Computed properties of Nb4Rh4SbP3 (P-43m)

This crystal was modelled from NbRhSb (F-43m) by replacing 75% of the Sb by Bi in an ordered pattern, then replacing Bi by P.

We optimised the atoms and lattice with plane-wave r2SCAN, keeping the symmetry. For comparison we relaxed it with the hybrid HSE06 and PBEsol.

Computing times, on virtual CPUs of a shared AMD EPYC server
Method | k-points | One run
r2SCAN | 6×6×6 | 48 s on 1 CPU
PBEsol | 6×6×6 | 33 s on 1 CPU
r2SCAN+rVV10 | 6×6×6 | 66 s on 1 CPU
HSE06 | 6×6×6 | 50 s on 8 CPUs
One run is the wall time to compute the 12-atom cell from scratch, at fixed geometry with those k-points, plus any analysis of its bands, orbitals and charges, which differs between methods.

A machine-learned potential finds that this structure, once disturbed, distorts and gains at least 78 meV per atom. The formation energy's elemental references include orthorhombic P. HSE06 tends to make a metal's bands too wide and its moments too large, so a GGA is often nearer to measurement. The density of states is a broadened average over interpolated bands, and can be 20% or more from the value at the Fermi level itself.

The crystal is cubic, P-43m (No. 215), with a = 5.933 Å. Its sites are Nb 3d (0, 0, 1/2), 1b (1/2, 1/2, 1/2); Rh 4e (0.264, 0.264, 0.736); P 3c (0, 1/2, 1/2); Sb 1a (0, 0, 0).

Formation energy (eV/atom): r2SCAN gives −0.477, HSE06 gives −0.564, PBEsol gives −0.409
Volume per atom (Å³): r2SCAN gives 17.40, HSE06 gives 17.13, PBEsol gives 17.06
Bulk modulus (GPa): PBEsol gives 190
Density of states within 0.4 eV of E_F (states/eV per atom): r2SCAN gives 0.82, HSE06 gives 0.67, PBEsol gives 0.87
Shear modulus (GPa): PBEsol gives 20
Debye temperature from elasticity (K): PBEsol gives 206

It has no band gap in r2SCAN, and the states at the Fermi level are mainly Nb d. It has none in HSE06 either.

At 0 K, r2SCAN finds no imaginary vibration at the zone centre, though the machine-learned potential MACE-MPA-0 finds it unstable, with imaginary vibration at the zone centre (down to 36i cm⁻¹).